Crystal record: CsRbZnS (F-43m)

CsRbZnS was derived from CsRbHgTe (F-43m) by replacing Hg by Zn, then replacing Te by S.

Method
r2SCAN: meta-GGA DFT (our DFT code), gave the structure
HSE06: hybrid DFT (our DFT code), at the r2SCAN geometry
PBEsol: plane-wave DFT (our DFT code), relaxed for itself

Computing times, on virtual CPUs of a shared AMD EPYC server
Method | k-points | One run
r2SCAN (our DFT code) | 6×6×6 | 36 s on 1 CPU
PBEsol (our DFT code) | 6×6×6 | 14 s on 1 CPU
TASK (VASP) | 6×6×6 | not given
revM11 (VASP) | 3×3×3 | not given
HSE06 (our DFT code) | 3×3×3 | 36 s on 1 CPU
One run is the wall time to compute the 4-atom cell from scratch, at fixed geometry with those k-points, plus any analysis of its bands, orbitals and charges, which differs between methods.

A machine-learned potential finds that this structure, once disturbed, distorts and gains at least 90 meV per atom. The formation energy's elemental references include the S8 molecule.

Structure
The crystal is cubic (F-43m). Its primitive cell in JSON:
{"lattice_angstrom": [[4.1101, 0.0, 4.1102], [0.0, -4.1102, 4.1102], [4.1101, -4.1102, 0.0]], "species": ["Rb", "S", "Cs", "Zn"], "fractional": [[0.5, 0.5, 0.5], [0.75, 0.75, 0.75], [0.0, 0.0, 0.0], [0.25, 0.25, 0.25]]}

Properties
Method | Band gap (eV) | Formation energy (eV/atom) | Volume per atom (Å³) | Mean static permittivity
r2SCAN | 2.03 | −0.587 | 34.72 | 24.1
HSE06 | 2.47 | n/a | n/a | n/a
PBEsol | 1.71 | −0.457 | 32.57 | 26.2

In r2SCAN the gap is indirect; the valence edge is mainly S p. In VASP, PBEsol gives a mean static permittivity of 22.8 (while in our DFT code it gives 26.2). revM11 typically makes a semiconductor's gap 4.3 eV too wide. The hybrid revM11 in the program VASP disagrees on the band gap, giving 7.02 eV.

Stability
At 0 K, r2SCAN finds no imaginary vibration at the zone centre, though the machine-learned potential PET-OMat-S finds a vibration that is very soft or unstable.